Crystal record: TaSi4CGe4 (Cm)

This crystal was derived from SnSi4CGe4 (Cm; itself made from SiGe by substitution) by replacing Sn by Ta.

We optimised the atoms and lattice with plane-wave PBEsol in GPAW, keeping the symmetry. For comparison we relaxed it with the machine-learned potential PET-MAD-S 1.6.

Computing times, on virtual CPUs of a shared Intel Xeon server
Method | k-points | One run
PBEsol (GPAW) | 8×8×8 | 6.6 min on 8 CPUs
PET-MAD-S 1.6 | n/a | under 1 s on 1 CPU
One run is the wall time to compute the 10-atom cell from scratch, at fixed geometry with those k-points, plus any analysis of its bands, orbitals and charges, which differs between methods.

A machine-learned potential finds that this structure, once disturbed, distorts and gains at least 30 meV per atom. In a related crystal, the density of states at E_F still moved on a denser k-mesh. The formation energy's elemental references include diamond-cubic C. The density of states is a broadened average over interpolated bands, and can be 20% or more from the value at the Fermi level itself.

Formation energy (eV/atom): PBEsol gives 0.332, PET-MAD-S 1.6 gives 0.311
Volume per atom (Å³): PBEsol gives 18.91, PET-MAD-S 1.6 gives 19.29
Bulk modulus (GPa): PET-MAD-S 1.6 gives 88
Density of states at E_F (states/eV per atom): PBEsol gives 0.39

It has no band gap in PBEsol. The tight-binding model GFN1-xTB has no result, as it relaxes the crystal to another structure.

At 0 K, PET-MAD-S 1.6 finds it unstable, with imaginary vibration in a supercell of 40 atoms (down to 98i cm⁻¹). In PBEsol it is unstable against its elements.

{"space_group": "Cm (No. 8)", "abc_angstrom": [12.679, 3.522, 9.658], "angles": [90, 118.73, 90], "sites": [["C", "2a", 0.4235, 0, 0.8439], ["Si", "2a", 0.9683, 0, 0.9517], ["Si", "2a", 0.411, 0, 0.6426], ["Si", "2a", 0.587, 0, 0.3867], ["Si", "2a", 0.7917, 0, 0.2231], ["Ge", "2a", 0.6005, 0, 0.6415], ["Ge", "2a", 0.7968, 0, 0.4715], ["Ge", "2a", 0.9753, 0, 0.2112], ["Ge", "2a", 0.1875, 0, 0.0453], ["Ta", "2a", 0.2584, 0, 0.8325]]}